Computed properties of InScB2As4 (I-42m)

This crystal was derived from InGaB2N4 (I-42m; itself made from BN by substitution) by replacing Ga by Sc, then replacing N by As.

We optimised the atoms and lattice with plane-wave r2SCAN in our DFT code, keeping the symmetry. We then ran the hybrid HSE06 (our DFT code) and Hartree-Fock (our DFT code) on the result. For comparison we relaxed it with PBEsol (GPAW).

Computing times, on virtual CPUs of a shared AMD EPYC server
Method | k-points | One run
r2SCAN (our DFT code) | 10×10×10 | 1.9 min on 1 CPU
r2SCAN (GPAW) | 10×10×10 | not given
PBEsol (GPAW) | 10×10×10 | not given
Hartree-Fock (our DFT code) | 6×6×6 | 5.1 min on 4 CPUs
HSE06 (our DFT code) | 10×10×10 | 2.4 min on 16 CPUs
One run is the wall time to compute the 8-atom cell from scratch, at fixed geometry with those k-points, plus any analysis of its bands, orbitals and charges, which differs between methods.

Hartree-Fock is exact exchange with no correlation, and so no screening. Hartree-Fock typically makes a semiconductor's gap 5.9 eV too wide.

data_InScB2As4
_symmetry_space_group_name_H-M 'I-42m'
_symmetry_Int_Tables_number 121
_cell_length_a 4.999
_cell_length_b 4.999
_cell_length_c 12.479
_cell_angle_alpha 90
_cell_angle_beta 90
_cell_angle_gamma 90
loop_
_atom_site_label
_atom_site_fract_x
_atom_site_fract_y
_atom_site_fract_z
B1 0 0.5 0.25
As1 0.2363 0.2363 0.3432
Sc1 0 0 0.5
In1 0 0 0

Sc has 4 As at 2.57 Å; In has 4 As at 2.70 Å; B has 4 As at 2.12 Å.

Property | Method and value
Band gap (eV) | r2SCAN gives 0.25, HSE06 gives 0.63, PBEsol gives 0.00, Hartree-Fock gives 5.50
Formation energy (eV/atom) | r2SCAN gives −0.133, PBEsol gives −0.042
Volume per atom (Å³) | r2SCAN gives 19.49, PBEsol gives 18.87
Harmonic-mean electron mass (m_e) | HSE06 gives 0.329

The r2SCAN gap is so narrow that the bands may be crossed or inverted. The machine-learned potential MACE-MPA-0 has no result, as it relaxes the crystal to another structure.